Relaxed structures: CClN

Hydrostatic pressure was applied to CClN. The atoms and the lattice relaxed at each pressure.

CClN (Pmmn), relaxed in LDA (our DFT code):
{"group": "Pmmn", "origin": 2, "cell": {"a": 3.738, "b": 5.078, "c": 5.456}, "sites": [["C", "2a", 0.25, 0.25, 0.9359], ["Cl", "2a", 0.25, 0.25, 0.6415], ["N", "2a", 0.25, 0.25, 0.1487]]}

CClN (Pmmn), at 1.5 GPa, relaxed in LDA (our DFT code):
{"group": "Pmmn", "origin": 2, "cell": {"a": 3.511, "b": 4.973, "c": 5.403}, "sites": [["C", "2a", 0.25, 0.25, 0.9369], ["Cl", "2a", 0.25, 0.25, 0.6402], ["N", "2a", 0.25, 0.25, 0.1517]]}

CClN (Pmmn), at 3 GPa, relaxed in LDA (our DFT code):
{"group": "Pmmn", "origin": 2, "cell": {"a": 3.401, "b": 4.881, "c": 5.363}, "sites": [["C", "2a", 0.25, 0.25, 0.9377], ["Cl", "2a", 0.25, 0.25, 0.6392], ["N", "2a", 0.25, 0.25, 0.154]]}

CClN (Pmmn), at 6 GPa, relaxed in HSE06+D3 (VASP):
{"group": "Pmmn", "origin": 2, "cell": {"a": 3.378, "b": 5.0, "c": 5.415}, "sites": [["C", "2a", 0.25, 0.25, 0.9358], ["Cl", "2a", 0.25, 0.25, 0.6416], ["N", "2a", 0.25, 0.25, 0.149]]}

CClN (Pmmn), at 6 GPa, relaxed in rVV10 (VASP):
{"group": "Pmmn", "origin": 2, "cell": {"a": 3.332, "b": 4.929, "c": 5.425}, "sites": [["C", "2a", 0.25, 0.25, 0.9376], ["Cl", "2a", 0.25, 0.25, 0.6408], ["N", "2a", 0.25, 0.25, 0.1529]]}

CClN (Pmmn), at 6 GPa, relaxed in r2SCAN+D3(BJ) (our DFT code):
{"group": "Pmmn", "origin": 2, "cell": {"a": 3.335, "b": 4.915, "c": 5.427}, "sites": [["C", "2a", 0.25, 0.25, 0.9375], ["Cl", "2a", 0.25, 0.25, 0.6427], ["N", "2a", 0.25, 0.25, 0.1505]]}

CClN (Pmmn), at 6 GPa, relaxed in LDA (our DFT code):
{"group": "Pmmn", "origin": 2, "cell": {"a": 3.272, "b": 4.741, "c": 5.302}, "sites": [["C", "2a", 0.25, 0.25, 0.9387], ["Cl", "2a", 0.25, 0.25, 0.6376], ["N", "2a", 0.25, 0.25, 0.1573]]}
